Crystal record: BeBiO3 (R3)

BeBiO3 was modelled from MgBiO3 (R3) by replacing Mg by Be.

How was it computed?
Our DFT code relaxed the cell in r2SCAN, with our DFT code's soft PAW datasets, plane waves to 500 eV, Gaussian smearing of 0.02 eV. That geometry also served for the hybrid HSE06 (our DFT code). A copy was also relaxed with PBEsol (our DFT code).

Computing times, on virtual CPUs of a shared Intel Xeon server
Method | k-points | One run
r2SCAN (our DFT code) | 6×6×6 | 98 s on 1 CPU
PBEsol (our DFT code) | 6×6×6 | 58 s on 1 CPU
MS0 (VASP) | 6×6×6 | not given
r2SCAN (our DFT code, second run) | 6×6×6 | 39 s on 1 CPU
HSE06 (our DFT code) | 3×3×3 | 46 s on 1 CPU
DD-r2SCANH (our DFT code) | 3×3×3 | 66 s on 1 CPU
One run is the wall time to compute the 10-atom cell from scratch, at fixed geometry with those k-points, plus any analysis of its bands, orbitals and charges, which differs between methods. One run of DD-r2SCANH (our DFT code) leaves out the run for its permittivity.

An atom moved by 0.9 Å as the cell relaxed, so its bonds may not be those that it was built with. Spin-orbit coupling is left out of the properties listed below, though the crystal holds Bi.

Where are the atoms?
{"space_group": "R3 (No. 146, hexagonal axes)", "abc_angstrom": [5.314, 5.314, 15.255], "angles": [90, 90, 120], "sites": [["O", "9b", 0.0336, 0.3636, 0.2173], ["O", "9b", 0.6015, 0.0101, 0.0422], ["Be", "3a", 0, 0, 0.5386], ["Be", "3a", 0, 0, 0.7178], ["Bi", "3a", 0, 0, 0.9958], ["Bi", "3a", 0, 0, 0.2815]]}

What does the calculation predict?
Band gap (eV): r2SCAN gives 1.39, HSE06 gives 2.17, PBEsol gives 0.99
Formation energy (eV/atom): r2SCAN gives −1.450, PBEsol gives −1.392
Volume per atom (Å³): r2SCAN gives 12.43, PBEsol gives 12.58
Mean static permittivity: r2SCAN gives 16.6
Harmonic-mean electron mass (m_e): r2SCAN gives 2.437, PBEsol gives 1.770
Harmonic-mean hole mass (m_e): r2SCAN gives 2.46, PBEsol gives 2.11

In r2SCAN the gap is indirect; the valence edge is mainly O p; the conduction edge is mainly O p and Bi s.

What is known of its stability?
At 0 K, r2SCAN finds no imaginary vibration at the zone centre, though PBEsol finds almost no stiffness against one strain.